Relaxed structures: Pb2TiSnO6

Biaxial strain was applied to Pb2TiSnO6 in the (001) plane. Positive strain is tensile. Indices refer to the conventional cell of the ordered crystal (Pmm2). On the tetragonal axes of the simpler crystal in which Ti and Sn aren't told apart, (001) is of the type {001}. The atoms and the rest of the lattice relaxed, so that the only stress is the imposed one.

Pb2TiSnO6 (Pmm2), -1% biaxial strain in the (001) plane, relaxed in PBE (VASP):
{"group": "Pmm2", "cell": {"a": 3.994, "b": 7.923, "c": 4.423}, "sites": [["O", "1a", 0, 0, 0.4376], ["O", "1b", 0, 0.5, 0.4497], ["O", "1c", 0.5, 0, 0.9882], ["O", "1d", 0.5, 0.5, 0.9398], ["O", "2h", 0.5, 0.2577, 0.4456], ["Pb", "2g", 0, 0.2543, 0.0882], ["Sn", "1c", 0.5, 0, 0.5329], ["Ti", "1d", 0.5, 0.5, 0.5439]]}

Pb2TiSnO6 (Pmm2), -0.5% biaxial strain in the (001) plane, relaxed in PBE (VASP):
{"group": "Pmm2", "cell": {"a": 4.014, "b": 7.963, "c": 4.332}, "sites": [["O", "1a", 0, 0, 0.442], ["O", "1b", 0, 0.5, 0.4515], ["O", "1c", 0.5, 0, 0.9913], ["O", "1d", 0.5, 0.5, 0.9467], ["O", "2h", 0.5, 0.2583, 0.4488], ["Pb", "2g", 0, 0.2552, 0.0831], ["Sn", "1c", 0.5, 0, 0.5235], ["Ti", "1d", 0.5, 0.5, 0.5409]]}

Pb2TiSnO6 (Pmm2), +0.5% biaxial strain in the (001) plane, relaxed in PBE (VASP):
{"group": "Pmm2", "cell": {"a": 4.054, "b": 8.043, "c": 4.239}, "sites": [["O", "1a", 0, 0, 0.4471], ["O", "1b", 0, 0.5, 0.4531], ["O", "1c", 0.5, 0, 0.9929], ["O", "1d", 0.5, 0.5, 0.9526], ["O", "2h", 0.5, 0.2588, 0.4519], ["Pb", "2g", 0, 0.2562, 0.08], ["Sn", "1c", 0.5, 0, 0.5137], ["Ti", "1d", 0.5, 0.5, 0.5366]]}

Pb2TiSnO6 (Pmm2), +1% biaxial strain in the (001) plane, relaxed in PBE (VASP):
{"group": "Pmm2", "cell": {"a": 4.074, "b": 8.083, "c": 4.207}, "sites": [["O", "1a", 0, 0, 0.4486], ["O", "1b", 0, 0.5, 0.4535], ["O", "1c", 0.5, 0, 0.9929], ["O", "1d", 0.5, 0.5, 0.9542], ["O", "2h", 0.5, 0.259, 0.4527], ["Pb", "2g", 0, 0.2565, 0.0799], ["Sn", "1c", 0.5, 0, 0.5106], ["Ti", "1d", 0.5, 0.5, 0.5348]]}

Pb2TiSnO6 (Pmm2), +1% biaxial strain in the (001) plane, other dimensions held, relaxed in PBE (VASP):
{"group": "Pmm2", "cell": {"a": 4.074, "b": 8.083, "c": 4.277}, "sites": [["O", "1a", 0, 0, 0.4454], ["O", "1b", 0, 0.5, 0.451], ["O", "1c", 0.5, 0, 0.9917], ["O", "1d", 0.5, 0.5, 0.9475], ["O", "2h", 0.5, 0.2587, 0.4501], ["Pb", "2g", 0, 0.2557, 0.0856], ["Sn", "1c", 0.5, 0, 0.5156], ["Ti", "1d", 0.5, 0.5, 0.5371]]}
